Relaxed structures from a DFT study of Fe on In's site in InP (F-43m)

They can include metastable forms, forms that only their symmetry keeps from distorting, and reference structures, such as a clean host or a free molecule. Many lattices were held, and may come from another functional.

A supercell with the defect (1 Fe, 31 In and 32 P atoms, charge -1, net moment 4 μB), relaxed in r2SCAN:
64
Lattice="0 11.8937 0 -11.8937 0 0 0 0 11.8937" pbc="T T T"
In -5.948 -0.001 0.001
Fe -0.002 0 0.001
In -8.973 2.921 0.025
In -5.948 5.946 0.001
In -0.001 5.946 0.001
In -2.923 8.971 0.025
P -10.519 1.374 1.385
P -1.373 10.521 1.386
P -4.448 1.484 1.484
P -7.448 4.445 1.475
P -1.482 4.45 1.484
P -10.41 7.445 1.484
P -4.443 7.45 1.475
P -7.443 10.412 1.484
In -8.966 0.028 2.932
In -11.866 2.927 2.933
In -0.03 8.964 2.933
In -2.929 11.863 2.933
In -5.948 2.966 2.966
In -8.928 5.946 2.966
In -2.968 5.946 2.966
In -5.948 8.926 2.966
P -7.442 1.481 4.449
P -10.412 4.451 4.448
P -1.479 7.444 4.449
P -4.449 10.414 4.449
P -1.485 1.487 4.452
P -4.459 4.461 4.455
P -7.433 7.435 4.455
P -10.406 10.409 4.452
In -0.001 -0.001 5.948
In -8.926 2.968 5.949
In -2.97 2.968 5.947
In -5.948 5.946 5.948
In -0.001 5.946 5.948
In -8.926 8.924 5.947
In -2.97 8.924 5.949
In -5.948 11.892 5.948
P -10.407 1.487 7.44
P -4.449 1.482 7.443
P -7.433 4.461 7.436
P -1.48 4.452 7.443
P -10.412 7.445 7.443
P -4.459 7.435 7.437
P -7.442 10.414 7.443
P -1.485 10.409 7.439
In -5.948 2.966 8.93
In -8.928 5.946 8.93
In -2.968 5.946 8.93
In -5.948 8.926 8.93
In -2.929 0.029 8.963
In -0.03 2.928 8.963
In -11.866 8.965 8.963
In -8.967 11.864 8.963
P -7.443 1.484 10.408
P -4.444 4.446 10.417
P -10.41 4.451 10.408
P -1.482 7.445 10.408
P -7.448 7.451 10.417
P -4.448 10.412 10.408
P -1.374 1.376 10.506
P -10.52 10.522 10.506
In -2.923 2.921 11.871
In -8.974 8.971 11.87

A supercell with the defect (1 Fe, 107 In and 108 P atoms, charge -1, net moment 4 μB), relaxed in r2SCAN:
216
Lattice="0 17.8406 0 -17.8406 0 0 0 0 17.8406" pbc="T T T"
In -11.91 0 0
In -5.93 0 0
In -14.927 2.913 0.027
In -8.92 2.968 0
In -11.911 5.93 0.003
In 0 5.93 0
In -14.873 8.92 0
In -8.92 8.92 0
In -2.968 8.921 0
In -5.929 11.911 0.002
In 0 11.911 0
In -8.92 14.873 0
In -2.912 14.928 0.025
P -16.471 1.369 1.387
P -1.367 16.474 1.381
P -10.411 1.485 1.485
P -4.444 1.483 1.485
P -13.406 4.434 1.477
P -1.483 4.444 1.485
P -7.43 4.456 1.486
P -16.356 7.429 1.485
P -10.413 7.427 1.482
P -4.456 7.431 1.485
P -13.384 10.41 1.486
P -7.427 10.414 1.481
P -1.485 10.412 1.485
P -16.358 13.397 1.485
P -10.41 13.384 1.485
P -4.433 13.407 1.475
P -13.396 16.358 1.485
P -7.429 16.356 1.485
In -14.918 0.029 2.928
In -17.811 2.923 2.928
In -0.029 14.92 2.925
In -2.921 17.811 2.925
In -8.92 0 2.968
In -11.906 2.969 2.971
In -5.934 2.965 2.964
In -14.872 5.934 2.971
In -8.921 5.944 2.969
In -2.965 5.934 2.964
In -11.897 8.92 2.969
In -5.943 8.921 2.968
In 0 8.921 2.968
In -14.875 11.907 2.964
In -8.92 11.897 2.968
In -2.969 11.908 2.97
In -11.906 14.875 2.964
In -5.933 14.872 2.97
P -13.398 1.478 4.446
P -1.485 1.485 4.45
P -16.362 4.442 4.446
P -1.477 13.4 4.444
P -16.355 16.355 4.45
P -4.441 16.363 4.444
P -7.43 1.486 4.456
P -10.41 4.457 4.455
P -4.458 4.458 4.458
P -13.383 7.431 4.455
P -7.433 7.433 4.456
P -1.486 7.43 4.456
P -16.354 10.41 4.456
P -10.407 10.408 4.456
P -4.457 10.411 4.455
P -13.382 13.382 4.458
P -7.43 13.384 4.455
P -10.41 16.355 4.456
In -11.906 0.002 5.936
In 0 0 5.933
In -14.869 2.971 5.939
In -8.921 2.97 5.942
In -2.965 2.965 5.936
In -11.896 5.944 5.944
In -5.944 5.944 5.943
In 0.002 5.935 5.936
In -14.871 8.92 5.942
In -8.92 8.92 5.944
In -2.97 8.921 5.941
In -11.896 11.896 5.943
In -5.945 11.896 5.943
In -0.002 11.906 5.935
In -14.875 14.875 5.936
In -8.92 14.871 5.941
In -2.971 14.87 5.938
In -5.934 17.839 5.935
P -16.355 1.485 7.431
P -10.411 1.484 7.429
P -4.457 1.487 7.431
P -13.382 4.458 7.433
P -7.434 4.458 7.432
P -1.487 4.457 7.432
P -16.357 7.43 7.429
P -10.408 7.433 7.432
P -4.458 7.434 7.432
P -13.382 10.407 7.432
P -7.433 10.408 7.432
P -1.484 10.411 7.428
P -16.354 13.383 7.431
P -10.407 13.383 7.432
P -4.458 13.383 7.432
P -13.383 16.354 7.432
P -7.43 16.357 7.428
P -1.485 16.355 7.431
In -14.872 0 8.92
In -8.92 -0.001 8.92
In -2.969 0 8.92
In -11.896 2.97 8.921
In -5.945 2.97 8.92
In 0 2.969 8.92
In -14.871 5.944 8.921
In -8.921 5.944 8.921
In -2.97 5.945 8.92
In -11.896 8.92 8.921
In -5.945 8.92 8.92
In -0.001 8.921 8.92
In -14.871 11.896 8.92
In -8.92 11.896 8.92
In -2.97 11.896 8.92
In -11.896 14.87 8.92
In -5.945 14.871 8.92
In 0 14.872 8.92
P -13.384 1.486 10.41
P -7.43 1.484 10.412
P -1.485 1.485 10.41
P -16.354 4.457 10.41
P -10.407 4.458 10.409
P -4.458 4.458 10.408
P -13.383 7.433 10.409
P -7.433 7.433 10.408
P -1.484 7.43 10.411
P -16.357 10.41 10.411
P -10.408 10.408 10.408
P -4.458 10.407 10.408
P -13.382 13.382 10.408
P -7.433 13.383 10.408
P -1.487 13.383 10.409
P -16.355 16.355 10.41
P -10.41 16.357 10.411
P -4.457 16.354 10.409
In -5.935 0.002 11.905
In 0 0 11.908
In -14.876 2.965 11.906
In -8.921 2.969 11.899
In -2.971 2.971 11.902
In -11.897 5.944 11.898
In -5.945 5.945 11.897
In -0.002 5.935 11.905
In -14.871 8.92 11.899
In -8.921 8.92 11.897
In -2.97 8.92 11.899
In -11.896 11.896 11.897
In -5.944 11.896 11.897
In 0.002 11.906 11.905
In -14.869 14.869 11.902
In -8.921 14.87 11.899
In -2.965 14.875 11.905
In -11.906 17.838 11.905
P -16.356 1.485 13.392
P -10.411 1.486 13.385
P -4.443 1.478 13.396
P -1.479 4.442 13.395
P -13.383 4.458 13.383
P -7.431 4.457 13.385
P -16.355 7.43 13.385
P -10.408 7.433 13.384
P -4.457 7.431 13.385
P -13.384 10.41 13.385
P -7.433 10.408 13.384
P -1.486 10.41 13.385
P -16.363 13.398 13.396
P -10.41 13.383 13.385
P -4.458 13.382 13.382
P -13.398 16.362 13.396
P -7.43 16.354 13.385
P -1.485 16.355 13.391
In -8.921 0 14.872
In -2.922 0.03 14.914
In -0.031 2.922 14.914
In -11.907 2.964 14.878
In -5.935 2.969 14.87
In -14.876 5.933 14.877
In -8.921 5.943 14.872
In -2.969 5.934 14.87
In -11.898 8.92 14.872
In -5.944 8.92 14.872
In 0 8.92 14.872
In -14.872 11.906 14.87
In -8.92 11.897 14.872
In -2.965 11.907 14.877
In -17.811 14.919 14.914
In -11.907 14.871 14.87
In -5.934 14.876 14.877
In -14.919 17.81 14.914
P -13.398 1.482 16.356
P -7.429 1.485 16.355
P -16.358 4.443 16.356
P -4.435 4.435 16.364
P -10.411 4.456 16.355
P -13.385 7.43 16.355
P -7.428 7.428 16.358
P -1.485 7.429 16.355
P -16.356 10.411 16.355
P -10.413 10.413 16.359
P -4.456 10.41 16.355
P -13.406 13.406 16.364
P -7.43 13.385 16.355
P -1.482 13.397 16.355
P -10.412 16.355 16.355
P -4.444 16.358 16.355
P -1.372 1.371 16.457
P -16.471 16.47 16.457
Fe -17.839 0.003 17.838
In -2.915 2.915 17.816
In -5.93 5.93 17.838
In -11.911 11.911 17.838
In -14.926 14.927 17.816

A supercell with the defect (1 Fe, 31 In and 32 P atoms, charge -1, net moment 4 μB), relaxed in PBEsol with r2SCAN's correction to the forces for the k-mesh:
64
Lattice="0 11.8636 0 -11.8636 0 0 0 0 11.8636" pbc="T T T"
In -5.932 0 0
In -8.957 2.906 0.027
In -5.933 5.93 0.003
In 0 5.931 0
In -2.908 8.955 0.024
P -10.528 1.335 1.339
P -1.329 10.534 1.332
P -4.437 1.479 1.481
P -7.434 4.429 1.472
P -1.477 4.439 1.48
P -10.384 7.426 1.481
P -4.427 7.436 1.469
P -7.425 10.387 1.479
In -8.955 0.033 2.91
In -11.832 2.907 2.91
In -0.032 8.956 2.909
In -2.908 11.829 2.909
In -5.936 2.955 2.962
In -8.908 5.927 2.962
In -2.958 5.934 2.959
In -5.931 8.905 2.959
P -7.432 1.474 4.436
P -1.479 1.481 4.435
P -10.39 4.431 4.435
P -4.447 4.45 4.442
P -7.414 7.416 4.442
P -1.471 7.435 4.432
P -10.381 10.385 4.436
P -4.43 10.392 4.432
In 0 0 5.932
In -8.906 2.957 5.939
In -2.962 2.959 5.929
In -5.932 5.932 5.932
In -0.001 5.932 5.932
In -8.904 8.902 5.93
In -2.96 8.903 5.935
In -5.932 11.862 5.932
P -10.384 1.48 7.43
P -4.433 1.476 7.427
P -7.414 4.45 7.417
P -1.474 4.434 7.427
P -10.389 7.432 7.428
P -4.446 7.417 7.418
P -7.43 10.39 7.428
P -1.479 10.387 7.426
In -5.934 2.957 8.906
In -8.907 5.931 8.906
In -2.959 5.929 8.906
In -5.933 8.905 8.907
In -2.91 0.036 8.954
In -0.038 2.908 8.956
In -11.832 8.954 8.953
In -8.957 11.825 8.956
P -7.427 1.478 10.382
P -10.385 4.437 10.382
P -4.431 4.431 10.39
P -7.432 7.433 10.39
P -1.477 7.428 10.381
P -4.435 10.388 10.381
P -1.34 1.34 10.527
P -10.525 10.524 10.527
In -2.913 2.911 11.844
In -8.953 8.951 11.842
Fe 0 0.001 11.858
